Relaxed structures from a DFT study of interstitial As in ZrO2 (P42/nmc)

They can include metastable forms and reference structures, such as a clean host or a free molecule. Learned potentials proposed many of the starting structures, and made any amorphous part.

A periodic cell (AsO40Zr20, charge -3), relaxed in r2SCAN:
61
Lattice="3.6008 7.2017 -5.2272 3.6008 7.2017 5.2272 7.2017 -3.6008 -5.2272" pbc="T T T"
O 9.798 2.645 -8.075
O 8.145 4.614 -7.59
Zr 9.883 4.436 -6.528
Zr 6.373 4.457 -6.537
O 6.561 6.254 -5.718
O 13.368 9.868 -5.539
O 6.196 2.731 -5.449
O 9.975 2.68 -5.439
O 10.019 6.132 -5.432
O 4.468 4.585 -5.066
O 8.031 1.067 -5.045
O 8.143 4.405 -5.003
O 11.733 8.019 -4.994
O 7.434 -2.664 -4.731
O 8.859 8.059 -4.658
Zr 11.73 9.863 -4.063
Zr 8.125 -0.762 -4.023
Zr 4.485 2.794 -4.01
Zr 8.079 6.225 -3.974
Zr 4.44 6.346 -3.876
Zr 11.613 6.269 -3.869
As 6.335 8.184 -3.93
Zr 8.103 2.718 -3.792
Zr 8.246 9.905 -3.836
O 6.276 5.67 -3.077
O 6.227 2.701 -2.889
O 9.958 2.693 -2.897
O 6.42 -0.908 -2.776
O 9.823 6.281 -2.766
O 10.065 9.969 -2.815
O 11.691 8.035 -2.457
O 8.058 1.043 -2.35
O 4.341 4.376 -2.425
O 8.276 11.792 -2.417
O 8.123 4.36 -2.314
O 4.564 0.846 -2.152
O 4.469 7.644 -2.068
O 8.177 8.466 -2.05
Zr 2.669 0.902 -1.447
Zr 6.207 4.439 -1.407
Zr 6.365 11.751 -1.437
Zr 2.644 4.567 -1.327
Zr 9.987 8.166 -1.319
Zr 6.36 0.818 -1.197
Zr 9.846 4.578 -1.205
Zr 6.319 8.06 -1.176
O 2.175 2.768 -0.634
O 6.31 9.945 -0.474
O 6.29 6.198 -0.364
O 6.45 2.731 -0.28
O 9.8 6.473 -0.203
O 4.492 4.393 0.133
O 8.141 4.551 0.301
O 4.658 8.071 0.399
O 7.923 8.105 0.449
Zr 4.524 6.21 1.246
Zr 8.199 6.306 1.387
O 2.747 3.477 2.009
O 6.321 6.437 2.215
O 6.286 9.71 2.153
O 4.417 8.074 2.977

A periodic cell (AsO40Zr20, charge -1), relaxed in r2SCAN:
61
Lattice="3.6008 7.2017 -5.2272 3.6008 7.2017 5.2272 7.2017 -3.6008 -5.2272" pbc="T T T"
O 9.943 2.581 -8.199
O 8.335 4.559 -7.626
Zr 6.494 4.527 -6.662
Zr 10.037 4.334 -6.47
O 8.012 -1.56 -5.787
O 9.809 6.23 -5.674
O 10.001 2.564 -5.534
O 6.176 2.769 -5.448
O 6.203 6.273 -5.355
O 8.042 1.003 -5.096
O 8.108 4.443 -5.061
O 11.609 7.961 -5.018
O 8.061 8.034 -4.937
O 4.246 4.47 -4.818
As 7.258 -2.701 -4.49
Zr 8.171 6.232 -4.003
Zr 11.768 6.254 -3.961
Zr 11.732 9.789 -4.029
Zr 8.077 2.743 -3.866
Zr 8.212 9.868 -3.895
Zr 8.325 -0.573 -3.843
Zr 4.496 2.638 -3.846
Zr 4.787 6.009 -3.672
O 6.354 -0.404 -3.094
O 9.947 6.115 -3.053
O 9.934 2.741 -3.027
O 2.641 2.723 -2.773
O 6.293 2.663 -2.843
O 6.398 9.911 -2.753
O 10.008 10.012 -2.814
O 6.532 6.241 -2.716
O 8.204 0.992 -2.39
O 8.058 4.378 -2.449
O 11.622 8.076 -2.436
O 8.192 8.195 -2.398
O 4.417 1.053 -2.271
O 4.535 4.471 -2.203
O 8.159 11.781 -2.224
O 4.634 7.842 -2.136
Zr 9.923 4.466 -1.59
Zr 6.306 0.852 -1.38
Zr 2.59 4.465 -1.389
Zr 6.455 8.074 -1.259
Zr 2.702 0.978 -1.195
Zr 9.875 8.15 -1.244
Zr 6.372 11.663 -1.24
Zr 6.357 4.461 -1.134
O 9.214 6.319 -0.656
O 9.434 2.632 -0.528
O 6.276 2.569 -0.231
O 6.289 6.358 -0.181
O 6.241 9.837 -0.192
O 2.98 2.846 -0.117
O 7.803 4.413 0.34
O 4.386 8.076 0.347
O 8.051 8.153 0.314
O 4.817 4.472 0.432
Zr 8.211 6.206 1.22
Zr 4.649 6.269 1.361
O 6.475 6.19 2.412
O 4.646 7.804 2.844

A periodic cell (AsO40Zr20, charge +1), relaxed in r2SCAN:
61
Lattice="3.6008 7.2017 -5.2272 3.6008 7.2017 5.2272 7.2017 -3.6008 -5.2272" pbc="T T T"
O 9.971 2.736 -8.122
O 8.181 4.637 -7.612
Zr 9.95 4.469 -6.564
Zr 6.395 4.459 -6.517
O 6.298 6.292 -5.568
O 13.427 9.752 -5.563
O 9.959 2.673 -5.525
O 9.765 6.286 -5.493
O 6.32 2.712 -5.39
O 8.076 0.935 -5.06
O 4.514 4.448 -5.08
O 8.143 4.381 -5.07
O 11.57 8.064 -5.025
O 7.571 -2.77 -4.934
O 7.889 8.121 -4.541
Zr 7.971 -0.893 -4.077
Zr 4.465 6.195 -4.078
Zr 8.19 6.04 -3.979
Zr 11.832 9.822 -4.013
Zr 8.13 2.624 -3.92
Zr 4.567 2.705 -3.862
Zr 11.707 6.32 -3.906
Zr 8.425 10.042 -3.831
As 6.295 8.175 -3.416
O 6.359 10.107 -3.186
O 2.695 2.635 -2.958
O 6.281 5.958 -3.036
O 6.266 -0.746 -2.91
O 9.947 2.654 -2.906
O 9.849 6.391 -2.859
O 6.371 2.675 -2.82
O 10.157 10.021 -2.811
O 11.77 8.096 -2.46
O 8.156 0.884 -2.443
O 4.47 4.392 -2.413
O 8.133 4.458 -2.447
O 8.224 11.716 -2.429
O 4.543 8.36 -2.238
O 4.531 1.078 -2.103
O 8.242 8.697 -1.966
Zr 2.684 0.885 -1.411
Zr 6.422 0.853 -1.362
Zr 6.292 4.433 -1.373
Zr 6.387 11.655 -1.44
Zr 2.716 4.448 -1.323
Zr 9.892 4.479 -1.323
Zr 10.015 8.145 -1.314
Zr 6.395 8.132 -0.955
O 2.354 2.645 -0.457
O 6.306 6.204 -0.291
O 9.793 6.365 -0.296
O 6.213 10.003 -0.252
O 6.237 2.649 -0.211
O 8.097 4.419 0.177
O 4.471 4.461 0.182
O 4.497 8.101 0.299
O 7.979 8.084 0.499
Zr 8.108 6.171 1.282
Zr 4.512 6.274 1.263
O 6.318 6.401 2.288
O 4.447 8.12 2.856

A periodic cell (AsO40Zr20, charge +3), relaxed in r2SCAN:
61
Lattice="3.6008 7.2017 -5.2272 3.6008 7.2017 5.2272 7.2017 -3.6008 -5.2272" pbc="T T T"
O 9.823 2.697 -8.014
O 8.105 4.537 -7.695
Zr 9.834 4.548 -6.589
Zr 6.282 4.592 -6.608
O 6.172 2.739 -5.47
O 6.386 6.326 -5.455
O 10 6.324 -5.456
O 9.953 2.778 -5.405
O 13.616 10.022 -5.38
O 8.071 1.024 -5.094
O 8.07 4.485 -5.09
O 4.533 4.676 -5.099
O 11.686 8.268 -5.1
O 7.876 8.149 -4.687
O 4.867 8.196 -4.631
Zr 4.551 3.005 -4.047
Zr 11.617 6.553 -4.026
Zr 8.183 -0.648 -3.883
Zr 7.966 2.754 -3.942
Zr 8.074 6.169 -3.882
Zr 11.682 9.966 -3.907
Zr 4.454 6.34 -3.767
Zr 8.107 10.073 -3.816
O 6.483 -1.211 -2.952
O 2.709 2.855 -2.877
O 6.329 6.232 -2.906
O 9.921 6.265 -2.863
O 6.204 2.669 -2.838
O 9.719 2.653 -2.807
O 6.268 9.911 -2.754
O 9.917 9.982 -2.815
O 8.068 4.481 -2.477
O 11.683 8.104 -2.48
O 8.017 0.908 -2.433
O 4.48 4.565 -2.443
O 8.02 11.749 -2.419
O 4.615 0.374 -2.178
O 8.144 8.176 -2.15
O 4.521 7.789 -2.007
Zr 9.816 4.505 -1.37
Zr 9.966 8.137 -1.36
Zr 6.297 0.99 -1.309
Zr 2.712 4.581 -1.32
Zr 6.276 4.576 -1.289
Zr 6.268 11.826 -1.27
Zr 6.336 8.175 -1.187
As 2.744 0.979 -0.385
O 6.618 6.3 -0.396
O 9.879 6.332 -0.258
O 6.129 2.691 -0.204
O 6.285 10.078 -0.215
O 2.734 2.897 -0.067
O 8.103 4.394 0.108
O 4.541 4.588 0.166
O 4.914 8.135 0.665
O 7.773 8.187 0.685
Zr 8.286 6.13 1.215
Zr 4.233 6.232 1.333
O 6.264 6.005 2.078
Zr 6.343 8.022 2.353
O 4.436 7.772 3.072

A periodic cell (AsO40Zr20, charge +5), relaxed in r2SCAN:
61
Lattice="3.6008 7.2017 -5.2272 3.6008 7.2017 5.2272 7.2017 -3.6008 -5.2272" pbc="T T T"
Zr 11.713 6.274 -8.253
O 9.839 2.61 -8.064
O 7.97 4.465 -7.72
O 8.101 0.369 -7.112
Zr 6.319 4.443 -6.46
Zr 9.725 4.45 -6.465
As 8.109 -0.937 -5.805
O 6.193 6.318 -5.475
O 9.998 6.277 -5.518
O 6.422 2.597 -5.438
O 9.745 2.564 -5.44
O 13.638 9.957 -5.435
O 4.525 4.422 -5.083
O 8.075 4.485 -5.07
O 8.105 8.107 -5.101
O 11.63 8.156 -4.709
O 8.062 0.447 -4.61
Zr 8.062 6.291 -3.971
Zr 11.72 10.034 -4.012
Zr 4.582 2.639 -3.939
Zr 8.1 2.599 -3.92
Zr 4.523 6.327 -3.935
Zr 11.7 6.269 -3.928
Zr 8.18 9.871 -3.914
O 2.819 2.667 -2.987
O 9.782 6.264 -2.948
O 6.151 -1.068 -2.764
O 6.301 2.631 -2.81
O 9.978 2.714 -2.827
O 6.316 6.315 -2.845
O 9.962 9.691 -2.836
O 6.481 10.022 -2.793
O 8.018 4.373 -2.575
O 4.597 4.566 -2.582
O 4.641 0.844 -2.491
O 7.983 8.102 -2.501
O 8.265 11.702 -2.499
O 8.154 0.975 -2.12
O 4.46 7.966 -2.133
Zr 9.676 4.364 -1.463
Zr 2.93 4.576 -1.467
Zr 2.959 0.789 -1.435
Zr 6.308 4.481 -1.395
Zr 9.653 8.142 -1.43
Zr 6.521 11.7 -1.281
Zr 6.311 0.975 -1.157
Zr 6.314 7.984 -1.202
O 2.699 2.686 -0.455
O 9.914 6.254 -0.432
O 6.087 9.876 -0.349
O 6.328 2.775 -0.181
O 6.267 6.201 -0.205
O 4.447 4.415 0.042
O 8.158 4.543 0.048
O 8.091 8.058 0.117
O 4.434 7.992 0.485
O 0.957 1.288 0.613
Zr 4.496 6.126 1.205
Zr 8.056 6.288 1.321
O 6.255 6.502 2.336
O 4.507 8.563 3.342

A periodic cell (AsO40Zr20, charge -2, atomic moments summing to 0.8 μB), relaxed in r2SCAN:
61
Lattice="3.6008 7.2017 -5.2272 3.6008 7.2017 5.2272 7.2017 -3.6008 -5.2272" pbc="T T T"
O 9.902 2.777 -8.172
O 8.165 4.756 -7.387
Zr 10.018 4.464 -6.618
Zr 6.356 4.553 -6.499
Zr 9.959 7.969 -6.381
O 10.127 2.723 -5.603
O 6.09 2.718 -5.461
O 6.196 6.341 -5.508
O 9.932 6.057 -5.353
O 8.08 1.143 -5.098
O 4.387 4.687 -5.075
O 11.861 7.881 -5.111
O 7.938 4.459 -4.867
O 7.496 -2.719 -4.808
O 9.24 8.04 -4.389
As 6.63 8.304 -4.336
Zr 4.402 2.858 -4.128
Zr 11.822 9.75 -4.129
Zr 8.095 -0.81 -4.048
Zr 11.562 6.244 -3.874
Zr 4.648 6.431 -3.879
Zr 7.946 2.717 -3.783
Zr 8.19 6.271 -3.831
Zr 8.433 9.968 -3.816
Zr 4.584 -0.908 -3.722
O 6.347 10.353 -3.231
O 9.85 2.435 -3.11
O 6.416 -0.912 -2.757
O 6.116 2.68 -2.845
O 6.358 6.096 -2.707
O 10.188 10.038 -2.734
O 9.909 6.253 -2.627
O 11.748 8.112 -2.593
O 4.386 4.494 -2.519
O 8.24 11.708 -2.457
O 8 0.94 -2.418
O 8.08 4.382 -2.287
O 4.636 8.096 -2.274
O 4.527 0.689 -1.956
O 8.189 8.201 -2.045
Zr 2.554 0.925 -1.586
Zr 6.311 11.707 -1.508
Zr 6.138 4.416 -1.388
Zr 2.656 4.55 -1.365
Zr 10.073 8.197 -1.364
Zr 9.774 4.659 -1.114
Zr 6.388 7.928 -1.116
O 1.854 2.78 -0.778
O 6.558 9.896 -0.565
O 9.592 2.675 -0.513
O 6.501 2.734 -0.254
O 6.165 6.097 -0.193
O 9.78 6.553 -0.112
O 4.388 4.257 0.054
O 4.705 8.107 0.319
O 8.205 4.556 0.428
O 7.769 8.06 0.598
Zr 4.475 6.233 1.266
O 6.268 9.737 2.157
O 6.271 6.327 2.358
O 4.269 7.896 2.828

A periodic cell (AsO40Zr20, atomic moments summing to 0.8 μB), relaxed in r2SCAN:
61
Lattice="3.6008 7.2017 -5.2272 3.6008 7.2017 5.2272 7.2017 -3.6008 -5.2272" pbc="T T T"
O 9.858 2.757 -8.139
O 8.17 4.705 -7.593
Zr 10.013 4.49 -6.581
Zr 6.439 4.389 -6.458
O 6.489 6.269 -5.713
O 10.064 2.688 -5.593
O 13.363 9.848 -5.532
O 9.818 6.232 -5.409
O 6.332 2.681 -5.284
O 4.475 4.471 -5.161
O 8.211 4.273 -5.072
O 8.135 0.892 -4.924
O 11.381 8.146 -4.777
O 8.21 8.122 -4.53
Zr 8.21 -1.049 -4.075
Zr 11.75 10.005 -4.053
Zr 8.151 5.967 -4.002
Zr 4.371 6.207 -4.033
Zr 4.499 2.777 -3.925
Zr 11.629 6.342 -3.887
Zr 4.677 -0.855 -3.755
Zr 8.02 2.581 -3.762
Zr 8.381 10.077 -3.767
As 6.535 7.91 -3.552
O 6.172 5.484 -3.297
O 6.334 10.381 -3.079
O 2.686 2.427 -3.044
O 9.954 2.602 -2.975
O 6.521 -0.881 -2.787
O 6.186 2.625 -2.758
O 9.696 6.403 -2.715
O 10.178 9.981 -2.733
O 8.354 11.836 -2.466
O 4.285 4.363 -2.449
O 8.107 4.359 -2.404
O 4.633 7.997 -2.436
O 11.73 7.912 -2.287
O 8.089 1.128 -2.171
O 4.547 0.739 -2.136
O 8.209 8.918 -1.899
Zr 2.568 0.831 -1.546
Zr 6.467 11.766 -1.504
Zr 6.167 4.479 -1.417
Zr 9.826 4.59 -1.282
Zr 6.356 0.905 -1.178
Zr 2.656 4.474 -1.24
Zr 9.966 8.136 -1.24
Zr 6.377 8.245 -1.028
O 6.123 6.297 -0.577
O 2.539 2.597 -0.454
O 6.064 10.119 -0.281
O 6.267 2.769 -0.171
O 9.904 6.361 -0.147
O 0.652 0.774 0.071
O 4.469 4.458 0.166
O 8.082 4.617 0.217
O 4.489 8.17 0.186
O 7.996 8.104 0.406
Zr 4.492 6.311 1.145
O 6.301 6.572 2.056
O 4.315 8.158 2.75

A periodic cell (AsO40Zr20, charge +2, atomic moments summing to 0.8 μB), relaxed in r2SCAN:
61
Lattice="3.6008 7.2017 -5.2272 3.6008 7.2017 5.2272 7.2017 -3.6008 -5.2272" pbc="T T T"
O 9.965 2.74 -8.103
O 8.16 4.59 -7.61
Zr 9.953 4.471 -6.57
Zr 6.377 4.484 -6.506
O 9.943 2.684 -5.504
O 6.301 6.305 -5.494
O 9.788 6.287 -5.48
O 13.464 9.779 -5.521
O 6.242 2.69 -5.436
O 8.057 0.955 -5.086
O 8.103 4.391 -5.053
O 11.623 8.075 -5.053
O 4.499 4.458 -5.05
O 7.941 8.153 -4.618
Zr 7.912 -0.826 -4.072
Zr 8.215 6.051 -3.957
Zr 4.473 6.175 -4.022
Zr 11.828 9.836 -3.99
Zr 8.137 2.638 -3.926
Zr 4.561 2.681 -3.883
Zr 11.719 6.327 -3.926
Zr 8.437 10.092 -3.868
As 6.362 8.273 -3.553
O 6.373 10.12 -3.196
O 2.701 2.668 -2.957
O 6.249 -0.787 -2.883
O 9.918 2.636 -2.874
O 6.343 6.143 -2.894
O 9.882 6.381 -2.856
O 6.367 2.682 -2.834
O 10.112 9.971 -2.799
O 8.131 0.849 -2.462
O 11.762 8.096 -2.465
O 4.508 4.455 -2.43
O 8.143 4.472 -2.44
O 8.202 11.7 -2.413
O 4.555 8.311 -2.272
O 4.52 1.046 -2.149
O 8.126 8.464 -2.1
Zr 2.665 0.886 -1.418
Zr 6.401 0.859 -1.358
Zr 6.314 4.446 -1.37
Zr 9.991 8.143 -1.352
Zr 6.354 11.66 -1.401
Zr 2.722 4.457 -1.332
Zr 9.915 4.475 -1.287
Zr 6.337 8.052 -0.979
O 2.389 2.656 -0.448
O 9.829 6.364 -0.279
O 6.233 9.947 -0.294
O 6.267 2.671 -0.218
O 6.297 6.175 -0.205
O 8.133 4.433 0.191
O 4.46 4.479 0.171
O 0.512 0.84 0.287
O 4.507 8.089 0.288
O 7.952 8.064 0.458
Zr 8.075 6.178 1.309
Zr 4.484 6.283 1.292
O 6.301 6.357 2.352
O 4.448 8.101 2.839

A periodic cell (AsO40Zr20, charge +4, atomic moments summing to 0.8 μB), relaxed in r2SCAN:
61
Lattice="3.6008 7.2017 -5.2272 3.6008 7.2017 5.2272 7.2017 -3.6008 -5.2272" pbc="T T T"
O 9.841 2.655 -8.032
O 8.151 4.534 -7.717
Zr 6.303 4.534 -6.617
Zr 9.827 4.569 -6.546
O 6.202 2.691 -5.484
O 9.979 2.775 -5.457
O 6.368 6.31 -5.443
O 9.926 6.361 -5.425
O 13.612 9.999 -5.394
O 8.138 0.983 -5.104
O 8.063 4.484 -5.087
O 4.571 4.634 -5.116
O 11.711 8.253 -5.148
O 4.839 8.15 -4.575
O 7.776 8.115 -4.577
Zr 4.616 2.949 -4.053
Zr 8.087 2.734 -3.951
Zr 11.575 6.569 -4.041
Zr 8.152 -0.681 -3.867
Zr 11.692 9.941 -3.939
Zr 8.08 6.155 -3.839
Zr 4.453 6.275 -3.777
Zr 8.131 10.017 -3.823
O 2.691 2.93 -2.989
O 6.284 2.646 -2.875
O 9.871 2.772 -2.854
O 6.364 -0.884 -2.835
O 9.916 6.243 -2.831
O 6.311 6.276 -2.848
O 6.296 9.913 -2.828
O 9.928 9.986 -2.82
O 8.143 0.968 -2.477
O 4.508 4.514 -2.469
O 8.057 4.47 -2.462
O 11.65 8.117 -2.512
O 8.069 11.742 -2.467
O 4.464 7.975 -2.067
O 8.146 8.114 -2.085
O 4.477 0.785 -1.988
Zr 6.379 0.98 -1.372
Zr 2.69 4.546 -1.379
Zr 9.825 4.486 -1.365
Zr 6.264 4.517 -1.308
Zr 9.98 8.092 -1.333
Zr 6.331 11.79 -1.303
Zr 6.304 8.132 -1.212
As 2.706 0.913 -0.326
O 6.276 6.247 -0.303
O 6.317 10.036 -0.285
O 2.659 2.748 -0.213
O 6.163 2.669 -0.2
O 9.907 6.299 -0.196
O 8.085 4.435 0.099
O 4.419 4.457 0.12
O 7.762 8.112 0.689
O 4.842 8.159 0.699
Zr 4.356 6.14 1.21
Zr 8.259 6.113 1.226
O 6.309 6.072 2.185
Zr 6.308 8.109 2.333
O 4.548 7.981 3.257

A periodic cell (AsO40Zr20, charge -1), relaxed in r2SCAN:
61
Lattice="3.6008 7.2017 -5.2272 3.6008 7.2017 5.2272 7.2017 -3.6008 -5.2272" pbc="T T T"
Zr 11.758 6.381 -7.996
O 9.74 2.486 -7.889
O 8.407 4.638 -7.726
Zr 6.569 4.547 -6.628
Zr 10.001 4.082 -6.345
O 10.392 6.229 -6.132
O 13.707 10.149 -5.362
O 7.972 1.246 -5.259
O 6.097 2.905 -5.28
As 7.903 -1.544 -5.169
O 8.206 7.697 -5.164
O 8.362 4.35 -5.097
O 6.204 5.586 -4.93
O 11.948 8.196 -4.92
O 5.499 7.844 -4.791
Zr 11.622 6.332 -4.168
Zr 8.105 9.692 -4.071
Zr 11.685 9.914 -3.92
Zr 7.987 2.672 -3.82
Zr 4.519 2.76 -3.775
Zr 4.466 6.166 -3.833
Zr 7.852 6.178 -3.782
O 9.829 5.89 -3.355
O 6.3 -0.186 -3.324
O 9.825 2.722 -2.837
O 6.238 2.714 -2.691
O 9.948 10.014 -2.683
O 7.997 8.149 -2.558
O 4.41 1.023 -2.511
O 6.23 6.26 -2.501
O 11.37 7.871 -2.488
O 7.917 4.449 -2.446
O 4.438 7.934 -2.39
O 4.454 4.488 -2.262
O 8.081 1.164 -2.191
O 8.249 12.085 -1.974
Zr 2.672 0.975 -1.462
Zr 9.813 4.544 -1.534
Zr 6.087 0.912 -1.403
Zr 2.378 4.289 -1.364
Zr 6.333 7.884 -1.165
Zr 9.768 8.366 -1.22
Zr 6.39 11.919 -1.226
Zr 6.199 4.432 -1.12
O 5.823 9.862 -0.87
O 9.218 6.473 -0.769
O 3.477 2.722 -0.586
O 3.078 5.916 -0.152
O 6.34 2.499 -0.121
O 6.35 6.266 0
O 8.047 4.416 0.176
O 7.874 8.327 0.17
O 4.528 7.962 0.259
O 7.459 11.585 0.515
O 5.064 4.385 0.668
Zr 8.17 6.277 1.199
Zr 4.551 6.182 1.468
O 2.871 3.311 2.029
O 6.124 9.846 2.243
O 6.516 6.306 2.571
O 4.499 7.839 2.839

A periodic cell (AsO40Zr20, charge -3), relaxed in r2SCAN:
61
Lattice="3.6008 7.2017 -5.2272 3.6008 7.2017 5.2272 7.2017 -3.6008 -5.2272" pbc="T T T"
O 10.056 4.19 -9.052
O 9.465 1.946 -8.182
O 8.044 4.517 -7.721
O 11.669 5.348 -7.121
Zr 9.852 4.64 -6.598
Zr 6.445 4.258 -6.434
O 6.981 6.194 -6.052
O 10.345 2.799 -5.963
O 13.409 9.772 -5.557
O 6.31 2.514 -5.311
O 4.693 4.608 -5.254
O 9.826 6.229 -5.31
O 6.458 -0.759 -5.189
O 8.271 4.268 -5.047
O 8.44 8.195 -5.031
O 8.541 1.004 -4.778
O 11.402 8.076 -4.69
As 5.57 7.861 -4.23
Zr 7.954 6.39 -4.137
Zr 8.211 9.94 -4.051
Zr 11.717 10.139 -4.04
Zr 4.444 2.606 -3.898
Zr 4.08 5.896 -3.836
Zr 8.035 -0.681 -3.672
Zr 8.102 2.711 -3.727
Zr 11.413 6.303 -3.685
O 6.415 5.374 -3.343
O 10.112 2.508 -3.139
O 6.496 10.238 -2.965
O 6.309 2.609 -2.759
O 9.551 6.183 -2.662
O 10.043 9.728 -2.725
O 6.223 -0.604 -2.62
O 8.515 11.773 -2.586
O 4.539 1.057 -2.467
O 4.393 4.285 -2.489
O 7.994 8.131 -2.501
O 8.243 0.966 -2.171
O 8.3 4.023 -2.122
O 11.525 7.506 -1.923
Zr 6.696 11.786 -1.586
Zr 2.734 0.876 -1.507
Zr 6.32 4.498 -1.479
Zr 9.693 8.036 -1.359
Zr 2.624 4.407 -1.267
Zr 6.269 8.357 -1.339
Zr 6.431 0.943 -1.129
Zr 9.867 4.592 -0.948
O 5.938 6.43 -0.883
O 3.073 2.639 -0.443
O 6.613 10.099 -0.335
O 6.456 2.825 -0.182
O 4.611 4.474 0.067
O 7.865 4.854 0.126
O 7.993 7.994 0.118
O 4.63 8.249 0.452
Zr 4.589 6.301 0.978
Zr 8.204 6.398 1.432
O 6.305 6.694 1.959
O 6.191 9.769 2.216
O 4.351 8.173 3.2

A periodic cell (AsO40Zr20, charge -1), relaxed in r2SCAN:
61
Lattice="3.6008 7.2017 -5.2272 3.6008 7.2017 5.2272 7.2017 -3.6008 -5.2272" pbc="T T T"
O 10.008 2.813 -8.044
O 8.16 4.583 -7.452
Zr 10.095 4.524 -6.66
Zr 6.374 4.463 -6.463
O 5.835 6.239 -5.756
O 9.779 2.767 -5.45
O 13.475 9.771 -5.456
O 6.243 2.636 -5.417
O 9.8 6.271 -5.355
O 4.406 4.364 -5.012
O 8.054 0.951 -4.911
O 11.665 8.031 -4.942
O 7.851 4.468 -4.819
As 7.251 8.102 -4.497
Zr 8.213 -0.995 -4.006
Zr 4.566 2.655 -3.959
Zr 4.536 6.189 -4.025
Zr 11.77 6.235 -4.003
Zr 11.811 9.864 -3.899
Zr 8.098 2.638 -3.843
Zr 8.331 10.239 -3.838
Zr 8.392 5.998 -3.666
O 2.743 2.518 -3.057
O 6.359 10.394 -3.095
O 6.348 6.178 -2.97
O 6.474 -1.009 -2.813
O 6.244 2.719 -2.774
O 9.893 2.661 -2.842
O 10.003 9.915 -2.75
O 10.134 6.241 -2.713
O 4.642 0.607 -2.385
O 4.419 4.477 -2.431
O 4.732 8.159 -2.401
O 11.795 8.191 -2.401
O 8.205 11.796 -2.384
O 8.019 1.051 -2.27
O 8.136 4.466 -2.199
O 8.234 7.852 -2.139
Zr 2.712 0.868 -1.606
Zr 6.19 4.462 -1.39
Zr 6.307 11.653 -1.377
Zr 10.059 8.078 -1.258
Zr 6.302 0.975 -1.198
Zr 2.675 4.547 -1.246
Zr 6.432 7.933 -1.244
Zr 9.958 4.457 -1.134
O 2.011 2.716 -0.658
O 4.408 2.041 -0.558
O 6.213 9.829 -0.447
O 6.395 6.165 -0.305
O 9.892 6.357 -0.18
O 6.583 2.842 -0.122
O 4.441 4.606 0.135
O 4.505 8.048 0.168
O 0.606 0.813 0.34
O 7.989 8.075 0.343
O 8.41 4.472 0.429
Zr 4.471 6.347 1.358
Zr 8.249 6.27 1.361
O 6.331 6.339 2.198
O 4.451 7.981 2.778

A periodic cell (AsO40Zr20, charge +5), relaxed in HSE06:
61
Lattice="3.6008 7.2017 -5.2272 3.6008 7.2017 5.2272 7.2017 -3.6008 -5.2272" pbc="T T T"
Zr 11.713 6.273 -8.26
O 9.843 2.606 -8.072
O 7.965 4.461 -7.702
O 8.103 0.361 -7.101
Zr 9.721 4.458 -6.467
Zr 6.317 4.44 -6.449
As 8.11 -0.934 -5.807
O 9.739 2.573 -5.452
O 6.192 6.314 -5.479
O 9.998 6.281 -5.529
O 6.422 2.598 -5.443
O 13.644 9.949 -5.446
O 4.519 4.416 -5.077
O 8.077 4.492 -5.06
O 8.105 8.112 -5.095
O 11.631 8.157 -4.699
O 8.069 0.434 -4.614
Zr 8.065 6.298 -3.967
Zr 11.72 10.029 -4.01
Zr 4.582 2.637 -3.936
Zr 8.1 2.611 -3.921
Zr 4.524 6.314 -3.934
Zr 11.701 6.27 -3.93
Zr 8.179 9.872 -3.909
O 2.822 2.669 -3.006
O 9.781 6.266 -2.962
O 6.312 6.316 -2.858
O 6.149 -1.072 -2.778
O 6.307 2.63 -2.826
O 9.974 2.718 -2.835
O 9.958 9.688 -2.844
O 6.483 10.029 -2.808
O 8.019 4.372 -2.554
O 4.599 4.565 -2.563
O 4.637 0.845 -2.475
O 7.986 8.103 -2.483
O 8.268 11.704 -2.484
O 8.15 0.957 -2.114
O 4.461 7.982 -2.127
Zr 9.679 4.362 -1.455
Zr 2.929 4.58 -1.463
Zr 2.953 0.785 -1.431
Zr 6.307 4.48 -1.392
Zr 9.658 8.144 -1.429
Zr 6.519 11.692 -1.283
Zr 6.308 0.975 -1.161
Zr 6.316 7.982 -1.202
O 2.686 2.686 -0.483
O 9.93 6.255 -0.455
O 6.084 9.871 -0.363
O 6.33 2.773 -0.191
O 6.266 6.199 -0.215
O 4.44 4.414 0.056
O 8.165 4.544 0.065
O 8.093 8.052 0.124
O 4.437 7.99 0.5
O 0.957 1.299 0.608
Zr 4.497 6.128 1.205
Zr 8.054 6.288 1.329
O 6.255 6.506 2.331
O 4.505 8.575 3.353

A periodic cell (AsO40Zr20, charge +4, net moment 1 μB), relaxed in HSE06:
61
Lattice="3.6008 7.2017 -5.2272 3.6008 7.2017 5.2272 7.2017 -3.6008 -5.2272" pbc="T T T"
O 9.842 2.647 -8.041
O 8.147 4.537 -7.713
Zr 6.302 4.537 -6.621
Zr 9.824 4.568 -6.55
O 6.198 2.691 -5.496
O 9.985 2.773 -5.469
O 6.372 6.32 -5.454
O 9.937 6.358 -5.432
O 13.614 9.999 -5.408
O 8.141 0.984 -5.095
O 8.061 4.482 -5.076
O 4.579 4.633 -5.105
O 11.706 8.252 -5.138
O 4.859 8.143 -4.552
O 7.759 8.118 -4.56
Zr 4.614 2.943 -4.062
Zr 11.575 6.568 -4.041
Zr 8.153 -0.674 -3.862
Zr 8.09 2.733 -3.948
Zr 11.695 9.94 -3.942
Zr 8.078 6.144 -3.835
Zr 4.451 6.26 -3.771
Zr 8.134 10.027 -3.817
O 2.693 2.928 -3.011
O 6.287 2.648 -2.891
O 9.874 2.771 -2.867
O 6.31 6.263 -2.861
O 6.365 -0.89 -2.847
O 9.909 6.251 -2.844
O 6.298 9.928 -2.842
O 9.931 9.995 -2.832
O 8.142 0.966 -2.474
O 4.506 4.51 -2.464
O 8.058 4.47 -2.458
O 11.653 8.112 -2.505
O 8.073 11.747 -2.463
O 4.463 7.979 -2.053
O 8.148 8.12 -2.069
O 4.48 0.791 -1.981
Zr 6.372 0.976 -1.382
Zr 2.69 4.54 -1.383
Zr 9.831 4.487 -1.372
Zr 6.266 4.512 -1.313
Zr 9.982 8.091 -1.336
Zr 6.327 11.791 -1.306
Zr 6.304 8.13 -1.197
As 2.705 0.913 -0.289
O 6.264 6.238 -0.324
O 6.325 10.041 -0.305
O 2.649 2.736 -0.222
O 6.16 2.668 -0.216
O 9.897 6.3 -0.201
O 8.088 4.436 0.11
O 4.407 4.454 0.129
O 7.752 8.108 0.703
O 4.853 8.162 0.718
Zr 4.359 6.141 1.201
Zr 8.259 6.114 1.228
O 6.308 6.082 2.172
Zr 6.309 8.111 2.365
O 4.547 8.003 3.273
